Relaxed structures: ScN

In ScN, every Sc atom was replaced by Al, Ti or In. Each began in the structure of ScN, and the atoms and the lattice relaxed within its symmetry.

InN (Fm-3m), held on the lattice of ScN, relaxed in PBE (GPAW):
{"group": "Fm-3m", "cell": {"a": 4.506}, "sites": [["In", "4a", 0, 0, 0], ["N", "4b", 0, 0, 0.5]]}
